Relaxed structures: Au5Zn4Al

In Au5Zn4Al, one Zn atom in 16 (next to 1 Al, 8 Au and 5 Zn) was replaced by Ni or Ag. All runs used one cell of 40 atoms, in which the atoms and the lattice relaxed.

Au5Zn4Al (P4/mmm), relaxed in r2SCAN+rVV10 (doubtful: the k-mesh, or the interpolation on it, may be too coarse):
{"group": "P4/mmm", "cell": {"a": 3.158, "c": 15.5}, "sites": [["Al", "1d", 0.5, 0.5, 0.5], ["Au", "1a", 0, 0, 0], ["Au", "2g", 0, 0, 0.1994], ["Au", "2g", 0, 0, 0.4013], ["Zn", "2h", 0.5, 0.5, 0.0994], ["Zn", "2h", 0.5, 0.5, 0.2978]]}

Ni substituting for Zn (next to 1 Al, 8 Au and 5 Zn) in Au5Zn4Al (P4/mmm), 1 in 16, relaxed in r2SCAN (doubtful: the k-mesh, or the interpolation on it, may be too coarse):
{"group": "I4mm", "cell": {"a": 6.436, "c": 30.147}, "sites": [["Al", "2a", 0, 0, 0.0035], ["Al", "2a", 0, 0, 0.4907], ["Al", "4b", 0, 0.5, 0.4994], ["Au", "8c", 0.2344, 0.2344, 0.351], ["Au", "8c", 0.2356, 0.2356, 0.9499], ["Au", "8c", 0.2359, 0.2359, 0.5485], ["Au", "8c", 0.24, 0.24, 0.15], ["Au", "8c", 0.2405, 0.2405, 0.7505], ["Ni", "2a", 0, 0, 0.4088], ["Zn", "2a", 0, 0, 0.096], ["Zn", "2a", 0, 0, 0.2043], ["Zn", "2a", 0, 0, 0.2962], ["Zn", "2a", 0, 0, 0.6057], ["Zn", "2a", 0, 0, 0.697], ["Zn", "2a", 0, 0, 0.8048], ["Zn", "2a", 0, 0, 0.893], ["Zn", "4b", 0, 0.5, 0.1006], ["Zn", "4b", 0, 0.5, 0.2004], ["Zn", "4b", 0, 0.5, 0.3007], ["Zn", "4b", 0, 0.5, 0.3993]]}

Ni substituting for Zn (next to 1 Al, 8 Au and 5 Zn) in Au5Zn4Al (P4/mmm), 1 in 16, relaxed in PBEsol (doubtful: the k-mesh, or the interpolation on it, may be too coarse):
{"group": "I4mm", "cell": {"a": 6.402, "c": 29.945}, "sites": [["Al", "2a", 0, 0, 0.0037], ["Al", "2a", 0, 0, 0.4907], ["Al", "4b", 0, 0.5, 0.4994], ["Au", "8c", 0.2338, 0.2338, 0.3508], ["Au", "8c", 0.2353, 0.2353, 0.9496], ["Au", "8c", 0.2356, 0.2356, 0.5487], ["Au", "8c", 0.2394, 0.2394, 0.1502], ["Au", "8c", 0.2398, 0.2398, 0.7505], ["Ni", "2a", 0, 0, 0.4085], ["Zn", "2a", 0, 0, 0.096], ["Zn", "2a", 0, 0, 0.2046], ["Zn", "2a", 0, 0, 0.2958], ["Zn", "2a", 0, 0, 0.606], ["Zn", "2a", 0, 0, 0.6967], ["Zn", "2a", 0, 0, 0.805], ["Zn", "2a", 0, 0, 0.8927], ["Zn", "4b", 0, 0.5, 0.1008], ["Zn", "4b", 0, 0.5, 0.2005], ["Zn", "4b", 0, 0.5, 0.3006], ["Zn", "4b", 0, 0.5, 0.3991]]}

Ni substituting for Zn (next to 1 Al, 8 Au and 5 Zn) in Au5Zn4Al (P4/mmm), 1 in 16, relaxed in r2SCAN+rVV10 (doubtful: the k-mesh, or the interpolation on it, may be too coarse):
{"group": "I4mm", "cell": {"a": 6.403, "c": 30.018}, "sites": [["Al", "2a", 0, 0, 0.0035], ["Al", "2a", 0, 0, 0.491], ["Al", "4b", 0, 0.5, 0.4994], ["Au", "8c", 0.2349, 0.2349, 0.3509], ["Au", "8c", 0.236, 0.236, 0.9498], ["Au", "8c", 0.2364, 0.2364, 0.5487], ["Au", "8c", 0.2403, 0.2403, 0.1501], ["Au", "8c", 0.2407, 0.2407, 0.7505], ["Ni", "2a", 0, 0, 0.4084], ["Zn", "2a", 0, 0, 0.0962], ["Zn", "2a", 0, 0, 0.2042], ["Zn", "2a", 0, 0, 0.2962], ["Zn", "2a", 0, 0, 0.6056], ["Zn", "2a", 0, 0, 0.697], ["Zn", "2a", 0, 0, 0.8047], ["Zn", "2a", 0, 0, 0.8931], ["Zn", "4b", 0, 0.5, 0.1007], ["Zn", "4b", 0, 0.5, 0.2004], ["Zn", "4b", 0, 0.5, 0.3006], ["Zn", "4b", 0, 0.5, 0.3992]]}

Ag substituting for Zn (next to 1 Al, 8 Au and 5 Zn) in Au5Zn4Al (P4/mmm), 1 in 16, relaxed in r2SCAN (doubtful: the k-mesh, or the interpolation on it, may be too coarse):
{"group": "I4mm", "cell": {"a": 6.449, "c": 30.36}, "sites": [["Ag", "2a", 0, 0, 0.4026], ["Al", "2a", 0, 0, 0.0058], ["Al", "2a", 0, 0, 0.4952], ["Al", "4b", 0, 0.5, 0.0002], ["Au", "8c", 0.2345, 0.2345, 0.9521], ["Au", "8c", 0.2394, 0.2394, 0.5497], ["Au", "8c", 0.2454, 0.2454, 0.8482], ["Au", "8c", 0.2458, 0.2458, 0.1502], ["Au", "8c", 0.2489, 0.2489, 0.2493], ["Zn", "2a", 0, 0, 0.0989], ["Zn", "2a", 0, 0, 0.2009], ["Zn", "2a", 0, 0, 0.3011], ["Zn", "2a", 0, 0, 0.6047], ["Zn", "2a", 0, 0, 0.6996], ["Zn", "2a", 0, 0, 0.7974], ["Zn", "2a", 0, 0, 0.8966], ["Zn", "4b", 0, 0.5, 0.1012], ["Zn", "4b", 0, 0.5, 0.2], ["Zn", "4b", 0, 0.5, 0.2991], ["Zn", "4b", 0, 0.5, 0.3988]]}

Ag substituting for Zn (next to 1 Al, 8 Au and 5 Zn) in Au5Zn4Al (P4/mmm), 1 in 16, relaxed in PBEsol (doubtful: the k-mesh, or the interpolation on it, may be too coarse):
{"group": "I4mm", "cell": {"a": 6.41, "c": 30.189}, "sites": [["Ag", "2a", 0, 0, 0.403], ["Al", "2a", 0, 0, 0.0062], ["Al", "2a", 0, 0, 0.4944], ["Al", "4b", 0, 0.5, 0.0002], ["Au", "8c", 0.2334, 0.2334, 0.9518], ["Au", "8c", 0.2379, 0.2379, 0.5498], ["Au", "8c", 0.2444, 0.2444, 0.1503], ["Au", "8c", 0.2471, 0.2471, 0.8482], ["Au", "8c", 0.2497, 0.2497, 0.7494], ["Zn", "2a", 0, 0, 0.0984], ["Zn", "2a", 0, 0, 0.2016], ["Zn", "2a", 0, 0, 0.3006], ["Zn", "2a", 0, 0, 0.6054], ["Zn", "2a", 0, 0, 0.6992], ["Zn", "2a", 0, 0, 0.7982], ["Zn", "2a", 0, 0, 0.8959], ["Zn", "4b", 0, 0.5, 0.1013], ["Zn", "4b", 0, 0.5, 0.2001], ["Zn", "4b", 0, 0.5, 0.2991], ["Zn", "4b", 0, 0.5, 0.3987]]}

Ag substituting for Zn (next to 1 Al, 8 Au and 5 Zn) in Au5Zn4Al (P4/mmm), 1 in 16, relaxed in r2SCAN+rVV10 (doubtful: the k-mesh, or the interpolation on it, may be too coarse):
{"group": "I4mm", "cell": {"a": 6.416, "c": 30.226}, "sites": [["Ag", "2a", 0, 0, 0.4024], ["Al", "2a", 0, 0, 0.0056], ["Al", "2a", 0, 0, 0.4953], ["Al", "4b", 0, 0.5, 0.0002], ["Au", "8c", 0.2348, 0.2348, 0.9519], ["Au", "8c", 0.2398, 0.2398, 0.5499], ["Au", "8c", 0.2455, 0.2455, 0.8482], ["Au", "8c", 0.246, 0.246, 0.1503], ["Au", "8c", 0.2489, 0.2489, 0.2494], ["Zn", "2a", 0, 0, 0.099], ["Zn", "2a", 0, 0, 0.2008], ["Zn", "2a", 0, 0, 0.3011], ["Zn", "2a", 0, 0, 0.6046], ["Zn", "2a", 0, 0, 0.6997], ["Zn", "2a", 0, 0, 0.7975], ["Zn", "2a", 0, 0, 0.8966], ["Zn", "4b", 0, 0.5, 0.1013], ["Zn", "4b", 0, 0.5, 0.2], ["Zn", "4b", 0, 0.5, 0.2991], ["Zn", "4b", 0, 0.5, 0.3988]]}
